Relaxed structures: TaWCo6

The amount of Ni in strained TaWCo6 was varied, by putting it in place of one Co atom (site 2 of 2) in cells of 24, 16 and 8 atoms. In each cell the atoms and the lattice normal to the strained plane relaxed.

TaWCo6 (P-6m2), under +0.75% of biaxial strain in the (0001) plane, relaxed in LDA (VASP):
{"group": "P-6m2", "cell": {"a": 5.07, "c": 4.015}, "sites": [["Co", "3j", 0.1759, 0.3519, 0], ["Co", "3k", 0.0118, 0.5059, 0.5], ["Ta", "1b", 0, 0, 0.5], ["W", "1e", "2/3", "1/3", 0]]}

Ni substituting for Co (site 2 of 2) in TaWCo6 (P-6m2), under +0.75% of biaxial strain in the (0001) plane, 5.56% Ni, relaxed in LDA (VASP):
24
Lattice="2.5352 4.3911 4.0196 -5.0703 0 4.0196 2.5352 -4.3911 4.0196" pbc="T T T"
W 0.001 -0.011 0.018
Co 1.337 -2.158 4.025
Co -2.537 -0.081 4.021
W 0 -0.004 4.02
Co -1.197 2.236 4.02
Co 1.197 2.236 4.019
Ni -2.535 -2.878 6.029
Ta 0.011 -2.921 6.031
Co 2.537 -2.879 6.032
Co -3.761 -0.754 6.032
Co -1.309 -0.754 6.027
Co 1.316 -0.755 6.032
Co 3.756 -0.755 6.034
Ta -2.535 1.469 6.029
Co -0.002 1.512 6.027
Ta 2.524 1.47 6.027
Co -1.221 3.636 6.025
Co 1.219 3.636 6.027
Co -1.336 -2.154 8.045
Co -2.533 -0.081 8.037
Co 2.535 -0.078 8.039
W -0.001 -0.011 8.022
Co -1.199 2.237 8.033
Co 1.198 2.233 8.034

Ni substituting for Co (site 2 of 2) in TaWCo6 (P-6m2), under +0.75% of biaxial strain in the (0001) plane, 8.33% Ni, relaxed in LDA (VASP):
16
Lattice="2.5352 -4.3911 0 2.5352 4.3911 0 0 0 8.044" pbc="T T T"
Co 2.535 -0.08 0.005
Ni 2.535 -2.875 2.011
Co 1.311 -0.747 2.011
Co 3.76 -0.747 2.011
Ta 2.535 1.481 2.011
Co 1.337 -2.156 4.024
Co 3.734 -2.156 4.024
Co 2.535 -0.08 4.017
W 2.535 4.379 4.04
Co 2.535 -2.884 6.033
Co 1.316 -0.76 6.033
Co 3.754 -0.76 6.033
Ta 2.535 1.464 6.033
Co 1.337 -2.156 8.042
Co 3.734 -2.156 8.042
W 2.535 4.379 8.026

Ni substituting for Co (site 2 of 2) in TaWCo6 (P-6m2), under +0.75% of biaxial strain in the (0001) plane, 16.7% Ni, relaxed in LDA (VASP):
8
Lattice="0 0 -4.0266 -2.5352 -4.3911 0 -2.5352 4.3911 0" pbc="T T T"
Ni -2.535 -2.884 -2.013
Co -3.756 -0.747 -2.013
Co -1.315 -0.747 -2.013
Ta -2.535 1.483 -2.013
Co -3.735 -2.159 0
Co -1.336 -2.159 0
Co -2.535 -0.076 0
W -2.535 4.362 0
